Ta5NbC4 (P4/m)

This crystal was derived from Nb3B2 (P4/mbm) by replacing B by C, then replacing 83.3% of the Nb by Ta in an ordered pattern.

The geometry is from r2SCAN (our DFT code, 500 eV cutoff) under symmetry constraints. Values from PBEsol (our DFT code), the machine-learned potential PET-OMat-S and AM05 (VASP) follow a separate relaxation.

Computing times, on virtual CPUs of a shared Intel Xeon server
Method | k-points | One run
r2SCAN (our DFT code) | 5×5×10 | 62 s on 1 CPU
PBEsol (our DFT code) | 5×5×10 | 34 s on 1 CPU
AM05 (VASP) | 5×5×10 | not given
r2SCAN+SOC (our DFT code) | 5×5×10 | 2.2 min on 1 CPU
PET-OMat-S | n/a | under 1 s on 1 CPU
One run is the wall time to compute the 10-atom cell from scratch, at fixed geometry with those k-points, plus any analysis of its bands, orbitals and charges, which differs between methods.

The formation energy's elemental references include diamond-cubic C. The density of states is a broadened average over interpolated bands, and can be 20% or more from the value at the Fermi level itself.

{"space_group": "P4/m (No. 83)", "abc_angstrom": [6.184, 6.184, 3.148], "angles": [90, 90, 90], "sites": [["C", "4j", 0.1475, 0.3461, 0], ["Ta", "1a", 0, 0, 0], ["Nb", "1c", 0.5, 0.5, 0], ["Ta", "4k", 0.3452, 0.1579, 0.5]]}

Formation energy (eV/atom): r2SCAN gives −0.239, PBEsol gives −0.231, PET-OMat-S gives −0.150, AM05 gives −0.221
Volume per atom (Å³): r2SCAN gives 12.04, PBEsol gives 11.83, PET-OMat-S gives 12.25, AM05 gives 11.77
Bulk modulus (GPa): PBEsol gives 299, PET-OMat-S gives 266
Density of states within 0.4 eV of E_F (states/eV per atom): r2SCAN gives 0.39, PBEsol gives 0.41, AM05 gives 0.41
Shear modulus (GPa): PBEsol gives 158, PET-OMat-S gives 110
Debye temperature from elasticity (K): PBEsol gives 477, PET-OMat-S gives 402

It has no band gap in r2SCAN, and the states at the Fermi level are mainly Ta d and Nb d.

At 0 K, r2SCAN finds no imaginary vibration at the zone centre.